LiAg2FeF6 (P21/c)

The starting structure is that of Na2LiAlF6 (P21/c), with Al replaced by Fe, and Na replaced by Ag.

Method
VASP relaxed the atoms and the lattice in PBE+U, with PBE PAW potentials (Li_sv, F, Fe_pv, Ag), a 520 eV cutoff, Gaussian smearing of 0.05 eV, U = 5.3 eV on Fe d and 5×4×3 k-points along the computed cell's own vectors. r2SCAN was run once at that geometry, with no U, from the same starting spins. The spins are collinear and spin–orbit coupling is left out, so no moment has an orbital part. An atom's moment is the part within a sphere round it, so the atoms' moments needn't add up to the cell's. In a test, such moments on V to Ni lay typically 0.2 to 0.4 μB from measured ordered moments. In a test, a search of spin orders like the one below ended with antiparallel spins for three in four known antiferromagnets, and with parallel ones for seven in eight ferromagnets.

Computing times, on virtual CPUs of a shared Intel Xeon server
Method | k-points | Work | Runs | Total CPU time
PBE+U (VASP) | 5×4×3 | 1 cell of 20 atoms, relaxed | 3 | 87 min
r2SCAN (VASP) | 5×4×3 | 1 cell of 20 atoms, fixed geometry | 1 | 1.8 h
A total includes any relaxation, mostly from another method's geometry, and further runs for band edges, spin states, other properties or references, whose cells and meshes can differ.

The PBE+U formation energy is against the pure elements, each relaxed by the same method but with no U on Fe. It includes the fitted corrections of Wang et al. (2021) that the Materials Project uses: −0.462 eV for each F and −2.256 eV for each Fe. In a test on known compounds, such values lay typically 0.05 eV per atom from measured enthalpies, and over 0.18 in one case of ten. It doesn't show whether the crystal is stable against other compounds.

Structure
The crystal is monoclinic, P21/c (No. 14), with a = 5.619 Å, b = 5.652 Å, c = 9.731 Å, β = 125.2°. These and the sites are of the conventional cell, and the computed one has 20 atoms.

Element | Site | Position | Spin moment in PBE+U (μB) | Spin moment in r2SCAN (μB)
Li | 2c | 0, 0, 1/2 | 0.00 | 0.00
F | 4e | 0.3274, 0.4862, 0.2576 | 0.08 | 0.10
F | 4e | 0.1897, 0.2907, 0.4652 | 0.08 | 0.10
F | 4e | 0.7440, 0.2759, 0.0370 | 0.08 | 0.10
Fe | 2b | 1/2, 0, 0 | 4.42 | 4.28
Ag | 4e | 0.2445, 0.0260, 0.2501 | 0.01 | 0.01

Results
Property | Method and value
Net spin moment of the 20-atom cell | PBE+U gives 10.00 μB, r2SCAN gives 10.00 μB
Formation energy | PBE+U gives −2.202 eV/atom
Volume | PBE+U gives 12.63 Å³ per atom

In PBE+U the state given has parallel spins, and a gap at the computed k-points. Its spins started with sizes of 5 μB on Fe. The crystal was first relaxed from a start with parallel spins, and one other pattern of signs was then tried at that geometry. The first state is the one given. The other had antiparallel spins that cancel, and lay within 1 meV per atom of Fe of it, above or below. So small a difference leaves the true order open. The relaxation kept the symmetry of the atoms and their starting spins. Any distortions of under 0.02 Å were then averaged out.